Relaxed structures: Ge4Si3C3

In Ge4Si3C3, one Ge atom in 12 (site 3 of 4) was replaced by Al, As or Sb. All runs used one cell of 30 atoms, in which the atoms and the lattice relaxed.

Ge4Si3C3 (Cm), relaxed in PBEsol:
{"group": "Cm", "cell": {"a": 5.809, "b": 3.353, "c": 15.208, "beta": 97.32}, "sites": [["C", "2a", 0.2021, 0, 0.6065], ["C", "2a", 0.2366, 0, 0.7098], ["C", "2a", 0.3094, 0.5, 0.4278], ["Ge", "2a", 0.0856, 0.5, 0.7568], ["Ge", "2a", 0.3536, 0.5, 0.5607], ["Ge", "2a", 0.4114, 0, 0.2336], ["Ge", "2a", 0.4984, 0.5, 0.9963], ["Si", "2a", 0.051, 0, 0.1523], ["Si", "2a", 0.1378, 0.5, 0.9146], ["Si", "2a", 0.464, 0, 0.3917]]}

Al substituting for Ge (site 3 of 4) in Ge4Si3C3 (Cm), 1 in 12, relaxed in PBEsol:
30
Lattice="0.0005 -5.8035 0.0022 -5.0262 -2.9013 -0.0022 1.6659 -0.9618 -15.124" pbc="T T T"
Si -1.689 -6.763 -12.793
Si -3.352 -3.88 -12.837
Si 0.01 -3.862 -12.835
Ge -3.365 -7.758 -11.578
Ge -1.664 -4.814 -11.578
Ge -0.003 -1.933 -11.581
Si -3.354 -7.721 -9.165
Si -1.692 -4.842 -9.165
Si 0.013 -1.942 -9.166
C -3.352 -5.802 -8.69
C -0.002 -5.802 -8.646
C -1.678 -2.9 -8.648
Al -3.354 -5.801 -6.644
Ge -0.004 -5.801 -6.618
Ge -1.679 -2.899 -6.62
C -1.66 -6.779 -5.955
C -0.024 -3.878 -5.956
C -3.355 -3.843 -5.958
C -1.671 -6.773 -4.405
C -3.356 -3.855 -4.408
C -0.014 -3.871 -4.405
Ge -3.356 -7.727 -3.695
Ge -1.688 -4.836 -3.695
Ge 0.001 -1.935 -3.695
Si -3.356 -7.712 -1.303
Si -1.701 -4.844 -1.303
Si 0.015 -1.943 -1.303
Ge -0.006 -5.8 -0.078
Ge -1.682 -2.898 -0.08
Ge -3.356 -5.8 -0.025

As substituting for Ge (site 3 of 4) in Ge4Si3C3 (Cm), 1 in 12, relaxed in PBEsol:
30
Lattice="0.0014 -5.9299 0.0051 -5.1361 -2.9637 -0.0051 1.6901 -0.9758 -14.7756" pbc="T T T"
Si -1.71 -6.918 -12.489
Si -0.012 -3.953 -12.51
Si -3.43 -3.941 -12.515
Ge -3.436 -7.894 -11.364
Ge -1.728 -4.936 -11.364
Ge 0.007 -1.98 -11.363
Si -3.43 -7.913 -8.981
Si -1.708 -4.931 -8.981
Si -0.015 -1.967 -8.98
C -0.006 -5.926 -8.476
C -1.719 -2.96 -8.481
C -3.431 -5.925 -8.441
Ge -0.008 -5.925 -6.486
Ge -1.72 -2.959 -6.491
As -3.434 -5.923 -6.434
C -1.622 -6.969 -5.816
C -0.107 -4.003 -5.818
C -3.435 -3.835 -5.823
C -1.696 -6.926 -4.279
C -0.039 -3.961 -4.28
C -3.437 -3.914 -4.285
Ge -3.436 -7.876 -3.612
Ge -1.744 -4.944 -3.612
Ge 0.005 -1.979 -3.612
Si -3.432 -7.889 -1.222
Si -1.73 -4.941 -1.222
Si 0 -1.976 -1.221
Ge -3.434 -5.923 -0.058
Ge -0.01 -5.923 -0.079
Ge -1.723 -2.959 -0.084

Sb substituting for Ge (site 3 of 4) in Ge4Si3C3 (Cm), 1 in 12, relaxed in PBEsol:
30
Lattice="-0.0004 -6.0218 -0.0012 -5.2148 -3.0112 0.0012 1.7425 -1.006 -14.7188" pbc="T T T"
Si -3.475 -4.022 -12.495
Si 0.007 -4.012 -12.496
Si -1.743 -7.023 -12.393
Ge -3.501 -8.053 -11.366
Ge -1.73 -4.986 -11.366
Ge 0.021 -2.019 -11.366
Si -3.48 -8.037 -8.975
Si -1.733 -5.012 -8.975
Si 0.004 -2.01 -8.976
C -3.472 -6.025 -8.523
C 0 -6.024 -8.449
C -1.736 -3.011 -8.448
Ge 0 -6.023 -6.437
Ge -1.737 -3.01 -6.436
Sb -3.472 -6.025 -6.291
C -1.453 -7.191 -5.743
C -0.286 -4.182 -5.743
C -3.475 -3.684 -5.742
C -1.624 -7.092 -4.233
C -0.111 -4.081 -4.235
C -3.474 -3.885 -4.234
Ge -3.475 -7.952 -3.611
Ge -1.805 -5.059 -3.611
Ge 0.071 -2.048 -3.613
Si -3.476 -7.975 -1.206
Si -1.785 -5.046 -1.206
Si 0.049 -2.036 -1.21
Ge 0.001 -6.025 -0.142
Ge -1.735 -3.011 -0.141
Ge -3.476 -6.022 -0.006
